Relaxed structures: Cd2OTe

Hydrostatic pressure was applied to Cd2OTe. The atoms and the lattice relaxed at each pressure.

Cd2OTe (P3m1), relaxed in PBE (VASP):
{"group": "P3m1", "cell": {"a": 4.078, "c": 7.056}, "sites": [["Cd", "1a", 0, 0, 0.5712], ["Cd", "1c", "2/3", "1/3", 0.9486], ["O", "1a", 0, 0, 0.8811], ["Te", "1c", "2/3", "1/3", 0.3597]]}

Cd2OTe (P3m1), at 1 GPa, relaxed in PBE (VASP):
{"group": "P3m1", "cell": {"a": 4.04, "c": 7.038}, "sites": [["Cd", "1a", 0, 0, 0.5722], ["Cd", "1c", "2/3", "1/3", 0.9484], ["O", "1a", 0, 0, 0.882], ["Te", "1c", "2/3", "1/3", 0.358]]}

Cd2OTe (P3m1), at 2 GPa, relaxed in PBE (VASP):
{"group": "P3m1", "cell": {"a": 4.005, "c": 7.023}, "sites": [["Cd", "1a", 0, 0, 0.5732], ["Cd", "1c", "2/3", "1/3", 0.9483], ["O", "1a", 0, 0, 0.8828], ["Te", "1c", "2/3", "1/3", 0.3563]]}

Cd2OTe (P3m1), at 4 GPa, relaxed in PBE (VASP):
{"group": "P3m1", "cell": {"a": 3.942, "c": 7.002}, "sites": [["Cd", "1a", 0, 0, 0.5751], ["Cd", "1c", "2/3", "1/3", 0.9481], ["O", "1a", 0, 0, 0.8841], ["Te", "1c", "2/3", "1/3", 0.3533]]}
